Relaxed structures: Mg

In pure Mg, one Mg atom in 36 was replaced by Li or Ag. All runs used one cell of 36 atoms, in which the atoms and the lattice relaxed.

Li substituting for Mg in Mg (P63/mmc), 1 in 36, relaxed in PBEsol (VASP) (doubtful: the k-mesh, or the interpolation on it, may be too coarse):
{"group": "P-6m2", "cell": {"a": 9.542, "c": 10.222}, "sites": [["Li", "1a", 0, 0, 0], ["Mg", "1b", 0, 0, 0.5], ["Mg", "1c", "1/3", "2/3", 0], ["Mg", "1d", "1/3", "2/3", 0.5], ["Mg", "1e", "2/3", "1/3", 0], ["Mg", "1f", "2/3", "1/3", 0.5], ["Mg", "6l", 0.3326, 0.0002, 0], ["Mg", "6m", 0.0001, 0.3336, 0.5], ["Mg", "6n", 0.1107, 0.2214, 0.2485], ["Mg", "6n", 0.1109, 0.5555, 0.2504], ["Mg", "6n", 0.4445, 0.2222, 0.2503]]}

Ag substituting for Mg in Mg (P63/mmc), 1 in 36, relaxed in PBEsol (VASP) (doubtful: the k-mesh, or the interpolation on it, may be too coarse):
{"group": "P-6m2", "cell": {"a": 9.505, "c": 10.186}, "sites": [["Ag", "1a", 0, 0, 0], ["Mg", "1b", 0, 0, 0.5], ["Mg", "1c", "1/3", "2/3", 0], ["Mg", "1d", "1/3", "2/3", 0.5], ["Mg", "1e", "2/3", "1/3", 0], ["Mg", "1f", "2/3", "1/3", 0.5], ["Mg", "6l", 0.3288, 0.0022, 0], ["Mg", "6m", 0.0011, 0.3332, 0.5], ["Mg", "6n", 0.1089, 0.2178, 0.2444], ["Mg", "6n", 0.1109, 0.5554, 0.2486], ["Mg", "6n", 0.4456, 0.2228, 0.2515]]}
